Computed properties of Cu4NF (R-3m)

This crystal was built from Ag4NF (R-3m; itself made from Na2O by substitution) by replacing Ag by Cu.

How was it computed?
We optimised the atoms and lattice with plane-wave r2SCAN in VASP, keeping the symmetry. For comparison we relaxed it with PBEsol (Quantum ESPRESSO) and the machine-learned potential PET-MAD-S 1.6.

Computing times, on virtual CPUs of a shared server
Method | k-points | One run
r2SCAN (VASP) | 13×13×13 | not given
PBEsol (Quantum ESPRESSO) | 13×13×13 | 3.6 min on 8 CPUs
PET-MAD-S 1.6 | n/a | under 1 s on 1 CPU
One run is the wall time to compute the 6-atom cell from scratch, at fixed geometry with those k-points, plus any analysis of its bands, orbitals and charges, which differs between methods.

A machine-learned potential finds that this structure, once disturbed, distorts and gains at least 311 meV per atom. The density of states is a broadened average over interpolated bands, and can be 20% or more from the value at the Fermi level itself.

Where are the atoms?
data_Cu4NF
_symmetry_space_group_name_H-M 'R-3m'
_symmetry_Int_Tables_number 166
_cell_length_a 3.65
_cell_length_b 3.65
_cell_length_c 18.594
_cell_angle_alpha 90
_cell_angle_beta 90
_cell_angle_gamma 120
loop_
_atom_site_label
_atom_site_fract_x
_atom_site_fract_y
_atom_site_fract_z
N1 0 0 0.5
F1 0 0 0
Cu1 0 0 0.3952
Cu2 0 0 0.1394

What does the calculation predict?
Property | Method and value
Formation energy (eV/atom) | r2SCAN gives 0.184, PBEsol gives 0.275, PET-MAD-S 1.6 gives 0.207
Volume per atom (Å³) | r2SCAN gives 11.92, PBEsol gives 11.46, PET-MAD-S 1.6 gives 11.65
Density of states at E_F (states/eV per atom) | r2SCAN gives 0.29, PBEsol gives 0.33

It has no band gap in r2SCAN, and the states at the Fermi level are mainly Cu d and N p.

What is known of its stability?
At 0 K, PET-MAD-S 1.6 finds it unstable against strain. In r2SCAN it is unstable against its elements.